Relaxed structures: Ti2GaZn3

Superlattices of Ti2GaZn3 and Ti2CuZn3 were built with (11-20) interfaces. Each has n planes of Ga and then n of Cu, and n was varied. Indices refer to the conventional cell of the ordered crystal (R-3m). On the cubic axes of the simpler crystal in which Zn and Ga aren't told apart, (11-20) is of the type {110}. Each stands free: its atoms and lattice relaxed, so the two kinds of layer share one in-plane lattice. The two pure crystals are given unstrained, in the same structure.

Ti2GaZn3 (R-3m), spin-polarized, relaxed in r2SCAN:
{"group": "R-3m", "cell": {"a": 4.969, "c": 12.536}, "sites": [["Ga", "3a", 0, 0, 0], ["Ti", "6c", 0, 0, 0.372], ["Zn", "9d", 0, 0.5, 0.5]]}

Ti2GaZn3 (R-3m), spin-polarized, relaxed in PBEsol:
{"group": "R-3m", "cell": {"a": 4.938, "c": 12.347}, "sites": [["Ga", "3a", 0, 0, 0], ["Ti", "6c", 0, 0, 0.374], ["Zn", "9d", 0, 0.5, 0.5]]}

Ti2GaZn3 (R-3m), spin-polarized, relaxed in HSE06:
{"group": "R-3m", "cell": {"a": 4.999, "c": 12.636}, "sites": [["Ga", "3a", 0, 0, 0], ["Ti", "6c", 0, 0, 0.3712], ["Zn", "9d", 0, 0.5, 0.5]]}

Ti4GaCuZn6 (P2/m), 1 + 1 superlattice, spin-polarized, relaxed in PBEsol:
{"group": "P2/m", "cell": {"a": 4.969, "b": 4.942, "c": 7.005, "beta": 90.51}, "sites": [["Cu", "1a", 0, 0, 0], ["Ga", "1h", 0.5, 0.5, 0.5], ["Ti", "2m", 0.2537, 0, 0.3738], ["Ti", "2n", 0.2498, 0.5, 0.1266], ["Zn", "1d", 0.5, 0, 0], ["Zn", "1f", 0, 0.5, 0.5], ["Zn", "4o", 0.241, 0.2486, 0.7553]]}

Ti4GaCuZn6 (P2/m), 1 + 1 superlattice, spin-polarized, relaxed in HSE06:
{"group": "P2/m", "cell": {"a": 5.031, "b": 5.031, "c": 7.112, "beta": 90.22}, "sites": [["Cu", "1a", 0, 0, 0], ["Ga", "1h", 0.5, 0.5, 0.5], ["Ti", "2m", 0.2529, 0, 0.3755], ["Ti", "2n", 0.251, 0.5, 0.1265], ["Zn", "1d", 0.5, 0, 0], ["Zn", "1f", 0, 0.5, 0.5], ["Zn", "4o", 0.2415, 0.2485, 0.755]]}

Ti4GaCuZn6 (P2/c), 2 + 2 superlattice, spin-polarized, relaxed in PBEsol:
{"group": "P2/c", "cell": {"a": 4.973, "b": 9.876, "c": 8.558, "beta": 125.1}, "sites": [["Cu", "2e", 0, 0.3793, 0.25], ["Ga", "2e", 0, 0.1285, 0.75], ["Ti", "4g", 0.12, 0.1257, 0.1219], ["Ti", "4g", 0.1242, 0.3763, 0.6254], ["Zn", "2b", 0.5, 0.5, 0], ["Zn", "2d", 0.5, 0, 0], ["Zn", "2f", 0.5, 0.1246, 0.75], ["Zn", "2f", 0.5, 0.3745, 0.25], ["Zn", "4g", 0.4812, 0.2504, 0.4923]]}

Ti4GaCuZn6 (P2/c), 2 + 2 superlattice, spin-polarized, relaxed in HSE06:
{"group": "P2/c", "cell": {"a": 5.032, "b": 10.052, "c": 8.695, "beta": 125.1}, "sites": [["Cu", "2e", 0, 0.3788, 0.25], ["Ga", "2e", 0, 0.1298, 0.75], ["Ti", "4g", 0.122, 0.3756, 0.6247], ["Ti", "4g", 0.1228, 0.1255, 0.1237], ["Zn", "2b", 0.5, 0.5, 0], ["Zn", "2d", 0.5, 0, 0], ["Zn", "2f", 0.5, 0.125, 0.75], ["Zn", "2f", 0.5, 0.3754, 0.25], ["Zn", "4g", 0.4831, 0.2511, 0.4934]]}

Ti2CuZn3 (R-3m), spin-polarized, relaxed in r2SCAN:
{"group": "R-3m", "cell": {"a": 4.977, "c": 12.07}, "sites": [["Cu", "3a", 0, 0, 0], ["Ti", "6c", 0, 0, 0.3752], ["Zn", "9d", 0, 0.5, 0.5]]}

Ti2CuZn3 (R-3m), spin-polarized, relaxed in PBEsol:
{"group": "R-3m", "cell": {"a": 4.942, "c": 11.995}, "sites": [["Cu", "3a", 0, 0, 0], ["Ti", "6c", 0, 0, 0.3754], ["Zn", "9d", 0, 0.5, 0.5]]}

Ti2CuZn3 (R-3m), spin-polarized, relaxed in HSE06:
{"group": "R-3m", "cell": {"a": 5.022, "c": 12.173}, "sites": [["Cu", "3a", 0, 0, 0], ["Ti", "6c", 0, 0, 0.3748], ["Zn", "9d", 0, 0.5, 0.5]]}
